Relaxed structures: LaGaO3

The outermost plane of O on both faces of a (100) film of LaGaO3 was replaced by S or Se. The film has 30 atoms in its cell. They relaxed, at the in-plane lattice that an earlier step gave it.

A (100) film of LaGaO3, about 8 Å thick, relaxed in PBEsol (Quantum ESPRESSO):
30
Lattice="7.7721 0 0 0 5.5042 0 0 0 20.9126" pbc="T T F"
O 3.996 1.739 6.742
O 7.663 1.739 6.742
La 1.943 2.638 7.457
O 5.829 5.083 7.543
O 1.943 0.224 7.711
Ga 3.991 0.155 7.759
Ga 7.667 0.155 7.759
La 5.829 2.726 7.834
O 0.243 3.952 8.723
O 3.643 3.952 8.723
O 4.191 1.161 9.409
O 7.467 1.161 9.409
La 1.943 5.43 10.142
O 1.943 2.377 10.397
Ga 0 2.752 10.456
Ga 3.886 2.752 10.456
O 5.829 3.127 10.516
La 5.829 0.074 10.77
O 0.305 4.343 11.504
O 3.581 4.343 11.504
O 4.129 1.552 12.189
O 7.529 1.552 12.189
La 1.943 2.778 13.078
Ga 0.105 5.349 13.154
Ga 3.781 5.349 13.154
O 5.829 5.281 13.201
O 1.943 0.421 13.369
La 5.829 2.866 13.456
O 0.109 3.765 14.171
O 3.777 3.765 14.171

A (100) film of LaGaO3, about 8 Å thick, with S for the outermost O, relaxed in PBEsol (Quantum ESPRESSO):
30
Lattice="7.7721 0 0 0 5.5042 0 0 0 20.4294" pbc="T T F"
S 4.014 1.539 5.79
S 7.644 1.539 5.79
La 1.943 2.591 7.441
Ga 3.955 0.077 7.484
Ga 7.703 0.077 7.484
O 5.829 5.051 7.647
O 1.943 0.231 7.716
La 5.829 2.732 7.654
O 0.224 3.915 8.525
O 3.663 3.915 8.525
O 4.159 1.223 9.081
O 7.499 1.223 9.081
La 1.943 5.46 10.066
O 1.943 2.404 10.16
Ga 0 2.752 10.215
Ga 3.886 2.752 10.215
O 5.829 3.1 10.27
La 5.829 0.044 10.363
O 0.273 4.282 11.349
O 3.613 4.282 11.349
O 4.11 1.589 11.904
O 7.549 1.589 11.904
O 5.829 5.273 12.714
O 1.943 0.453 12.782
La 1.943 2.772 12.776
Ga 0.069 5.427 12.946
Ga 3.817 5.427 12.946
La 5.829 2.913 12.988
S 0.128 3.965 14.639
S 3.758 3.965 14.639

A (100) film of LaGaO3, about 8 Å thick, with Se for the outermost O, relaxed in PBEsol (Quantum ESPRESSO):
30
Lattice="7.7721 0 0 0 5.5042 0 0 0 20.4294" pbc="T T F"
Se 3.993 1.521 5.609
Se 7.665 1.521 5.609
Ga 3.948 0.068 7.47
Ga 7.711 0.068 7.47
La 1.943 2.596 7.483
La 5.829 2.74 7.656
O 5.829 5.054 7.668
O 1.943 0.241 7.753
O 0.218 3.921 8.541
O 3.668 3.921 8.541
O 4.164 1.24 9.056
O 7.495 1.24 9.056
La 1.943 5.462 10.094
O 1.943 2.403 10.162
Ga 0 2.752 10.215
Ga 3.886 2.752 10.215
La 5.829 0.042 10.336
O 5.829 3.101 10.268
O 0.278 4.265 11.373
O 3.608 4.265 11.373
O 4.104 1.584 11.888
O 7.554 1.584 11.888
O 5.829 5.263 12.676
O 1.943 0.451 12.762
La 1.943 2.764 12.774
La 5.829 2.908 12.946
Ga 0.062 5.436 12.96
Ga 3.824 5.436 12.96
Se 0.107 3.983 14.82
Se 3.779 3.983 14.82
